Relaxed structures: Ba6SSe3Te2

Biaxial strain was applied to Ba6SSe3Te2 in the (100) plane. Positive strain is tensile. Indices refer to the conventional cell of the ordered crystal (C2/m). The atoms and the rest of the lattice relaxed, so that the only stress is the imposed one.

Ba6SSe3Te2 (C2/m), relaxed in HSE06 (VASP):
{"group": "C2/m", "cell": {"a": 20.758, "b": 4.754, "c": 9.543, "beta": 103.29}, "sites": [["Ba", "4i", 0.0029, 0.5, 0.2595], ["Ba", "4i", 0.162, 0, 0.0927], ["Ba", "4i", 0.1633, 0, 0.5715], ["S", "2c", 0, 0, 0.5], ["Se", "2a", 0, 0, 0], ["Se", "4i", 0.1667, 0.5, 0.3361], ["Te", "4i", 0.1666, 0.5, 0.8326]]}

Ba6SSe3Te2 (C2/m), relaxed in PBEsol (Quantum ESPRESSO):
{"group": "C2/m", "cell": {"a": 20.517, "b": 4.7, "c": 9.434, "beta": 103.29}, "sites": [["Ba", "4i", 0.0031, 0.5, 0.2596], ["Ba", "4i", 0.1621, 0, 0.0929], ["Ba", "4i", 0.1634, 0, 0.5716], ["S", "2c", 0, 0, 0.5], ["Se", "2a", 0, 0, 0], ["Se", "4i", 0.1674, 0.5, 0.3362], ["Te", "4i", 0.1666, 0.5, 0.8331]]}

Ba6SSe3Te2 (C2/m), -0.8% biaxial strain in the (100) plane, relaxed in HSE06 (VASP):
{"group": "C2/m", "cell": {"a": 20.802, "b": 4.716, "c": 9.467, "beta": 103.15}, "sites": [["Ba", "4i", 0.0028, 0.5, 0.2594], ["Ba", "4i", 0.162, 0, 0.0928], ["Ba", "4i", 0.1633, 0, 0.5713], ["S", "2c", 0, 0, 0.5], ["Se", "2a", 0, 0, 0], ["Se", "4i", 0.1667, 0.5, 0.3359], ["Te", "4i", 0.1666, 0.5, 0.8327]]}

Ba6SSe3Te2 (C2/m), -0.8% biaxial strain in the (100) plane, relaxed in PBEsol (Quantum ESPRESSO):
{"group": "C2/m", "cell": {"a": 20.552, "b": 4.662, "c": 9.359, "beta": 103.16}, "sites": [["Ba", "4i", 0.003, 0.5, 0.2595], ["Ba", "4i", 0.1622, 0, 0.0931], ["Ba", "4i", 0.1634, 0, 0.5715], ["S", "2c", 0, 0, 0.5], ["Se", "2a", 0, 0, 0], ["Se", "4i", 0.1674, 0.5, 0.336], ["Te", "4i", 0.1667, 0.5, 0.8332]]}

Ba6SSe3Te2 (C2/m), -0.8% biaxial strain in the (100) plane, relaxed in r2SCAN (VASP):
{"group": "C2/m", "cell": {"a": 20.852, "b": 4.73, "c": 9.49, "beta": 103.15}, "sites": [["Ba", "4i", 0.0029, 0.5, 0.2593], ["Ba", "4i", 0.1621, 0, 0.0928], ["Ba", "4i", 0.1634, 0, 0.5711], ["S", "2c", 0, 0, 0.5], ["Se", "2a", 0, 0, 0], ["Se", "4i", 0.1669, 0.5, 0.3358], ["Te", "4i", 0.1665, 0.5, 0.8325]]}

Ba6SSe3Te2 (C2/m), -1.6% biaxial strain in the (100) plane, relaxed in HSE06 (VASP):
{"group": "C2/m", "cell": {"a": 20.847, "b": 4.678, "c": 9.391, "beta": 103.02}, "sites": [["Ba", "4i", 0.0026, 0.5, 0.2592], ["Ba", "4i", 0.162, 0, 0.093], ["Ba", "4i", 0.1634, 0, 0.5711], ["S", "2c", 0, 0, 0.5], ["Se", "2a", 0, 0, 0], ["Se", "4i", 0.1666, 0.5, 0.3358], ["Te", "4i", 0.1667, 0.5, 0.8328]]}

Ba6SSe3Te2 (C2/m), -1.6% biaxial strain in the (100) plane, relaxed in PBEsol (Quantum ESPRESSO):
{"group": "C2/m", "cell": {"a": 20.588, "b": 4.625, "c": 9.283, "beta": 103.03}, "sites": [["Ba", "4i", 0.0029, 0.5, 0.2594], ["Ba", "4i", 0.1622, 0, 0.0932], ["Ba", "4i", 0.1635, 0, 0.5713], ["S", "2c", 0, 0, 0.5], ["Se", "2a", 0, 0, 0], ["Se", "4i", 0.1674, 0.5, 0.3359], ["Te", "4i", 0.1668, 0.5, 0.8333]]}

Ba6SSe3Te2 (C2/m), -1.6% biaxial strain in the (100) plane, relaxed in r2SCAN (VASP):
{"group": "C2/m", "cell": {"a": 20.894, "b": 4.692, "c": 9.414, "beta": 103.02}, "sites": [["Ba", "4i", 0.0027, 0.5, 0.2592], ["Ba", "4i", 0.1621, 0, 0.093], ["Ba", "4i", 0.1635, 0, 0.5709], ["S", "2c", 0, 0, 0.5], ["Se", "2a", 0, 0, 0], ["Se", "4i", 0.1668, 0.5, 0.3357], ["Te", "4i", 0.1666, 0.5, 0.8326]]}

Ba6SSe3Te2 (C2/m), -2.4% biaxial strain in the (100) plane, relaxed in HSE06 (VASP):
{"group": "C2/m", "cell": {"a": 20.898, "b": 4.64, "c": 9.314, "beta": 102.89}, "sites": [["Ba", "4i", 0.0024, 0.5, 0.2591], ["Ba", "4i", 0.162, 0, 0.0931], ["Ba", "4i", 0.1634, 0, 0.5709], ["S", "2c", 0, 0, 0.5], ["Se", "2a", 0, 0, 0], ["Se", "4i", 0.1666, 0.5, 0.3356], ["Te", "4i", 0.1669, 0.5, 0.8329]]}

Ba6SSe3Te2 (C2/m), -2.4% biaxial strain in the (100) plane, relaxed in PBEsol (Quantum ESPRESSO):
{"group": "C2/m", "cell": {"a": 20.624, "b": 4.587, "c": 9.208, "beta": 102.91}, "sites": [["Ba", "4i", 0.0027, 0.5, 0.2593], ["Ba", "4i", 0.1622, 0, 0.0933], ["Ba", "4i", 0.1635, 0, 0.5711], ["S", "2c", 0, 0, 0.5], ["Se", "2a", 0, 0, 0], ["Se", "4i", 0.1675, 0.5, 0.3358], ["Te", "4i", 0.1669, 0.5, 0.8334]]}

Ba6SSe3Te2 (C2/m), -2.4% biaxial strain in the (100) plane, relaxed in r2SCAN (VASP):
{"group": "C2/m", "cell": {"a": 20.935, "b": 4.653, "c": 9.337, "beta": 102.89}, "sites": [["Ba", "4i", 0.0026, 0.5, 0.2591], ["Ba", "4i", 0.1621, 0, 0.0931], ["Ba", "4i", 0.1635, 0, 0.5708], ["S", "2c", 0, 0, 0.5], ["Se", "2a", 0, 0, 0], ["Se", "4i", 0.1668, 0.5, 0.3355], ["Te", "4i", 0.1667, 0.5, 0.8327]]}

Ba6SSe3Te2 (C2/m), -2.4% biaxial strain in the (100) plane, other dimensions held, relaxed in HSE06 (VASP):
{"group": "C2/m", "cell": {"a": 20.732, "b": 4.64, "c": 9.314, "beta": 102.98}, "sites": [["Ba", "4i", 0.0027, 0.5, 0.2592], ["Ba", "4i", 0.1621, 0, 0.0931], ["Ba", "4i", 0.1635, 0, 0.5711], ["S", "2c", 0, 0, 0.5], ["Se", "2a", 0, 0, 0], ["Se", "4i", 0.167, 0.5, 0.3358], ["Te", "4i", 0.1668, 0.5, 0.833]]}

Ba6SSe3Te2 (C2/m), -2.4% biaxial strain in the (100) plane, other dimensions held, relaxed in PBEsol (Quantum ESPRESSO):
{"group": "C2/m", "cell": {"a": 20.491, "b": 4.587, "c": 9.208, "beta": 102.98}, "sites": [["Ba", "4i", 0.003, 0.5, 0.2594], ["Ba", "4i", 0.1622, 0, 0.0934], ["Ba", "4i", 0.1635, 0, 0.5712], ["S", "2c", 0, 0, 0.5], ["Se", "2a", 0, 0, 0], ["Se", "4i", 0.1678, 0.5, 0.336], ["Te", "4i", 0.1668, 0.5, 0.8335]]}

Ba6SSe3Te2 (C2/m), -2.4% biaxial strain in the (100) plane, other dimensions held, relaxed in r2SCAN (VASP):
{"group": "C2/m", "cell": {"a": 20.785, "b": 4.653, "c": 9.337, "beta": 102.97}, "sites": [["Ba", "4i", 0.0029, 0.5, 0.2592], ["Ba", "4i", 0.1622, 0, 0.0933], ["Ba", "4i", 0.1635, 0, 0.571], ["S", "2c", 0, 0, 0.5], ["Se", "2a", 0, 0, 0], ["Se", "4i", 0.1672, 0.5, 0.3358], ["Te", "4i", 0.1666, 0.5, 0.8329]]}
